Magnetic moments of Ca2Ni3O5 (Immm)

The starting structure is that of Sr2Cu3O5 (Immm), with Cu replaced by Ni, and Sr replaced by Ca.

VASP relaxed the atoms and the lattice in PBE+U, with PBE PAW potentials (O, Ca_pv, Ni_pv), a 520 eV cutoff, Gaussian smearing of 0.05 eV, U = 6.2 eV on Ni d and 7×7×7 k-points along the computed cell's own vectors. r2SCAN was run once at that geometry, with no U, from the same starting spins. The spins are collinear and spin–orbit coupling is left out, so no moment has an orbital part. An atom's moment is the part within a sphere round it, so the atoms' moments needn't add up to the cell's. In a test, such moments on V to Ni lay typically 0.2 to 0.4 μB from measured ordered moments. In a test, a search of spin orders like the one below ended with antiparallel spins for three in four known antiferromagnets, and with parallel ones for seven in eight ferromagnets.

Computing times, on virtual CPUs of a shared Intel Xeon server
Method | k-points | Work | Runs | Total CPU time
PBE+U (VASP) | 7×7×7 | 1 cell of 10 atoms, relaxed | 14 | 20 h
r2SCAN (VASP) | 7×7×7 | 1 cell of 10 atoms, fixed geometry | 1 | 35 min
A total includes any relaxation, mostly from another method's geometry, and further runs for band edges, spin states, other properties or references, whose cells and meshes can differ.

A machine-learned potential finds that the relaxed structure, once disturbed, distorts and gains about 63 meV per atom or more. In a metal, r2SCAN tends to overstate moments. The PBE+U formation energy is against the pure elements, each relaxed by the same method but with no U on Ni. It includes the fitted corrections of Wang et al. (2021) that the Materials Project uses: −0.687 eV for each O and −2.541 eV for each Ni. In a test on known compounds, such values lay typically 0.05 eV per atom from measured enthalpies, and over 0.18 in one case of ten. It doesn't show whether the crystal is stable against other compounds.

The crystal is orthorhombic (Immm). Its 10-atom cell in extended XYZ format, in Å:
10
Lattice="-3.1345 0 0 0 4.033 0 1.5672 -2.0165 -9.1688" pbc="T T T"
O -1.567 2.016 -7.236
O 0 0 -1.933
O 0 2.016 0
O 0 2.016 -3.895
O -1.567 0 -5.274
Ca -1.567 2.016 -1.876
Ca 0 0 -7.292
Ni 0 0 0
Ni 0 0 -3.898
Ni -1.567 2.016 -5.271

Spin moments in μB, in the same order of atoms:
PBE+U: 0.01 0.01 −0.04 0.11 0.11 0.00 0.00 1.42 1.75 1.75
r2SCAN: 0.06 0.06 −0.02 0.20 0.20 0.00 0.00 0.85 1.58 1.58

Net spin moment of the 10-atom cell: PBE+U gives 5.14 μB, r2SCAN gives 4.57 μB
Formation energy: PBE+U gives −1.881 eV/atom
Volume: PBE+U gives 11.59 Å³ per atom

In PBE+U the state given has parallel spins, and no gap or one of under 0.1 eV. Its spins started with sizes of 3 μB on Ni. The crystal was first relaxed from a start with parallel spins, and two other patterns of signs were then tried at that geometry. The first state is the one given. The nearest other had antiparallel spins that cancel, and lay 7 meV per atom of Ni above it. So small a difference leaves the true order open. The relaxation kept the symmetry of the atoms and their starting spins. Any distortions of under 0.02 Å were then averaged out. r2SCAN reached another spin state than PBE+U did.